Relaxed structures: Y4InSnC2

In Y4InSnC2, one In atom in 4 was replaced by Si, Ge or Pb. All runs used one cell of 32 atoms, in which the atoms and the lattice relaxed.

Y4InSnC2 (P-6m2), relaxed in HSE06:
{"group": "P-6m2", "cell": {"a": 3.613, "c": 16.034}, "sites": [["C", "2i", "2/3", "1/3", 0.2538], ["In", "1a", 0, 0, 0], ["Sn", "1d", "1/3", "2/3", 0.5], ["Y", "2g", 0, 0, 0.3358], ["Y", "2h", "1/3", "2/3", 0.1685]]}

Si substituting for In in Y4InSnC2 (P-6m2), 1 in 4, relaxed in r2SCAN (doubtful: the result may have an error that comes from the set-up or the analysis):
32
Lattice="7.2615 -0.013 0 -3.6421 6.3039 0 0 0 15.8063" pbc="T T T"
Y 1.822 5.257 2.543
Y 0.032 2.083 2.599
Y 3.636 2.07 2.6
Y -1.803 5.246 2.566
C 0.005 4.206 3.918
C 3.632 4.21 3.926
C 1.829 1.031 3.988
C 5.441 1.02 3.972
Y 1.848 3.163 5.231
Y -1.805 3.142 5.252
Y -3.632 6.302 5.278
Y -0.011 6.272 5.31
Sn 3.575 2.176 7.896
Sn 0.254 2.374 7.896
Sn -2.189 4.974 7.896
Sn 1.858 5.139 7.896
Y -1.805 3.142 10.539
Y -3.632 6.302 10.514
Y -0.011 6.272 10.482
Y 1.848 3.163 10.56
C 1.829 1.031 11.804
C 5.441 1.02 11.819
C 0.005 4.206 11.873
C 3.632 4.21 11.865
Y 0.032 2.083 13.193
Y 3.636 2.07 13.191
Y -1.803 5.246 13.225
Y 1.822 5.257 13.248
In 0.158 0.006 15.799
Si 3.121 0.391 15.799
In 1.948 3.048 15.799
In 5.399 2.971 15.799

Si substituting for In in Y4InSnC2 (P-6m2), 1 in 4, relaxed in PBEsol (doubtful: the result may have an error that comes from the set-up or the analysis):
32
Lattice="7.1643 -0.0005 0 -3.5826 6.2077 0 0 0 15.697" pbc="T T T"
Y 1.796 5.179 2.544
Y 0.043 2.041 2.582
Y 3.594 2.043 2.58
Y -1.77 5.168 2.565
C 5.378 1.013 3.928
C 0.016 4.14 3.894
C 3.579 4.153 3.902
C 1.809 1.015 3.963
Y -1.782 3.096 5.21
Y 1.819 3.104 5.22
Y -3.575 6.199 5.263
Y 0.011 6.18 5.283
Sn 3.623 2.18 7.841
Sn 0.054 2.345 7.841
Sn -1.928 4.974 7.841
Sn 1.863 5.012 7.841
Y -3.575 6.199 10.419
Y 0.011 6.18 10.399
Y -1.782 3.096 10.473
Y 1.819 3.104 10.462
C 1.809 1.015 11.719
C 5.378 1.013 11.754
C 0.016 4.14 11.789
C 3.579 4.153 11.78
Y 0.043 2.041 13.1
Y 3.594 2.043 13.102
Y -1.77 5.168 13.117
Y 1.796 5.179 13.138
Si 2.983 0.383 15.69
In 5.362 3.027 15.69
In 1.919 3.058 15.69
In -3.48 6.154 15.69

Si substituting for In in Y4InSnC2 (P-6m2), 1 in 4, relaxed in HSE06 (doubtful: the result may have an error that comes from the set-up or the analysis):
32
Lattice="7.2399 -0.0128 0 -3.631 6.2833 0 0 0 15.8236" pbc="T T T"
Y 0.025 2.077 2.614
Y 3.623 2.067 2.604
Y -1.8 5.233 2.581
Y 1.812 5.237 2.556
C 0.004 4.193 3.933
C 3.621 4.193 3.939
C 1.822 1.03 3.989
C 5.424 1.018 3.975
Y 1.839 3.151 5.236
Y -1.804 3.134 5.257
Y -3.624 6.28 5.277
Y -0.013 6.256 5.307
Sn 3.574 2.168 7.904
Sn 0.259 2.324 7.904
Sn -2.16 4.987 7.904
Sn 1.851 5.128 7.904
Y -3.624 6.28 10.532
Y -0.013 6.256 10.502
Y -1.804 3.134 10.551
Y 1.839 3.151 10.573
C 1.822 1.03 11.819
C 5.424 1.018 11.833
C 0.004 4.193 11.876
C 3.621 4.193 11.869
Y 0.025 2.077 13.195
Y 3.623 2.067 13.204
Y -1.8 5.233 13.228
Y 1.812 5.237 13.252
Si 3.147 0.361 15.816
In 1.926 3.028 15.816
In 5.397 3 15.816
In -3.474 6.278 15.816

Ge substituting for In in Y4InSnC2 (P-6m2), 1 in 4, relaxed in r2SCAN:
32
Lattice="7.2836 -0.0016 0 -3.6432 6.284 0 0 0 15.8127" pbc="T T T"
Ge 3.111 0.248 0.011
In 1.901 3.035 0.011
In -1.801 3.198 0.011
In -3.513 6.224 0.011
Y 0.021 2.078 2.616
Y 3.63 2.084 2.6
Y -1.823 5.239 2.611
Y 1.816 5.224 2.573
C 5.45 1.022 3.931
C 1.817 1.061 4.027
C 0 4.194 3.962
C 3.615 4.193 3.976
Y 5.452 3.111 5.24
Y 1.819 3.163 5.332
Y -0.011 6.274 5.293
Y 3.642 6.269 5.295
Sn -0.128 2.123 7.917
Sn 3.748 2.115 7.917
Sn -1.822 4.863 7.917
Sn 1.81 5.709 7.917
Y 1.819 3.163 10.502
Y -0.011 6.274 10.541
Y 3.642 6.269 10.539
Y 5.452 3.111 10.594
C 1.817 1.061 11.807
C 5.45 1.022 11.903
C 0 4.194 11.873
C 3.615 4.193 11.858
Y 0.021 2.078 13.218
Y 3.63 2.084 13.235
Y -1.823 5.239 13.223
Y 1.816 5.224 13.261

Ge substituting for In in Y4InSnC2 (P-6m2), 1 in 4, relaxed in PBEsol:
32
Lattice="7.1722 0 0 -3.586 6.1994 0 0 0 15.7206" pbc="T T T"
Ge 3.097 0.255 0.011
In 1.883 3.028 0.011
In -1.796 3.127 0.011
In -3.482 6.133 0.011
Y 0.02 2.052 2.61
Y 3.577 2.058 2.599
Y -1.792 5.169 2.602
Y 1.781 5.163 2.569
C 5.37 1.013 3.919
C 0.001 4.137 3.938
C 3.562 4.14 3.947
C 1.79 1.046 3.991
Y 5.37 3.075 5.233
Y 1.792 3.125 5.307
Y -0.011 6.193 5.275
Y 3.588 6.19 5.273
Sn -0.09 2.079 7.871
Sn 3.667 2.07 7.871
Sn -1.801 4.881 7.871
Sn 1.786 5.516 7.871
Y 1.792 3.125 10.435
Y 5.37 3.075 10.509
Y -0.011 6.193 10.468
Y 3.588 6.19 10.469
C 1.79 1.046 11.751
C 5.37 1.013 11.823
C 0.001 4.137 11.804
C 3.562 4.14 11.795
Y 0.02 2.052 13.132
Y 3.577 2.058 13.143
Y -1.792 5.169 13.14
Y 1.781 5.163 13.173

Ge substituting for In in Y4InSnC2 (P-6m2), 1 in 4, relaxed in HSE06:
32
Lattice="7.2607 -0.0016 0 -3.6317 6.266 0 0 0 15.8321" pbc="T T T"
Ge 3.152 0.224 0.011
In 1.89 3.028 0.011
In -1.8 3.173 0.011
In -3.505 6.221 0.011
Y 0.016 2.076 2.634
Y 3.616 2.081 2.613
Y -1.82 5.226 2.62
Y 1.808 5.214 2.587
C 5.431 1.022 3.949
C 1.81 1.056 4.029
C -0.001 4.183 3.972
C 3.605 4.181 3.986
Y 5.433 3.107 5.249
Y 1.812 3.156 5.332
Y -0.013 6.259 5.295
Y 3.629 6.253 5.297
Sn -0.116 2.105 7.927
Sn 3.732 2.102 7.927
Sn -1.822 4.87 7.927
Sn 1.807 5.656 7.927
Y 1.812 3.156 10.522
Y 5.433 3.107 10.604
Y -0.013 6.259 10.559
Y 3.629 6.253 10.557
C 1.81 1.056 11.825
C 5.431 1.022 11.905
C -0.001 4.183 11.881
C 3.605 4.181 11.868
Y 0.016 2.076 13.22
Y 3.616 2.081 13.241
Y -1.82 5.226 13.234
Y 1.808 5.214 13.267

Pb substituting for In in Y4InSnC2 (P-6m2), 1 in 4, relaxed in r2SCAN:
{"group": "P-6m2", "cell": {"a": 7.264, "c": 15.939}, "sites": [["C", "2i", "2/3", "1/3", 0.2557], ["C", "6n", 0.1663, 0.3326, 0.2529], ["In", "3j", 0.3427, 0.1714, 0], ["Pb", "1c", "1/3", "2/3", 0], ["Sn", "1b", 0, 0, 0.5], ["Sn", "3k", 0.024, 0.512, 0.5], ["Y", "2g", 0, 0, 0.1681], ["Y", "2h", "1/3", "2/3", 0.335], ["Y", "6n", 0.3329, 0.1664, 0.3386], ["Y", "6n", 0.5014, 0.0028, 0.1692]]}

Pb substituting for In in Y4InSnC2 (P-6m2), 1 in 4, relaxed in PBEsol:
{"group": "P-6m2", "cell": {"a": 7.157, "c": 15.891}, "sites": [["C", "2i", "2/3", "1/3", 0.2542], ["C", "6n", 0.1665, 0.333, 0.2529], ["In", "3j", 0.3411, 0.1705, 0], ["Pb", "1c", "1/3", "2/3", 0], ["Sn", "1b", 0, 0, 0.5], ["Sn", "3k", 0.0098, 0.5049, 0.5], ["Y", "2g", 0, 0, 0.1683], ["Y", "2h", "1/3", "2/3", 0.3363], ["Y", "6n", 0.3331, 0.1665, 0.3376], ["Y", "6n", 0.5008, 0.0017, 0.1691]]}

Pb substituting for In in Y4InSnC2 (P-6m2), 1 in 4, relaxed in HSE06:
{"group": "P-6m2", "cell": {"a": 7.244, "c": 15.959}, "sites": [["C", "2i", "2/3", "1/3", 0.2556], ["C", "6n", 0.1664, 0.3329, 0.2533], ["In", "3j", 0.3394, 0.1697, 0], ["Pb", "1c", "1/3", "2/3", 0], ["Sn", "1b", 0, 0, 0.5], ["Sn", "3k", 0.022, 0.511, 0.5], ["Y", "2g", 0, 0, 0.1691], ["Y", "2h", "1/3", "2/3", 0.3352], ["Y", "6n", 0.333, 0.1665, 0.3383], ["Y", "6n", 0.5013, 0.0026, 0.1698]]}
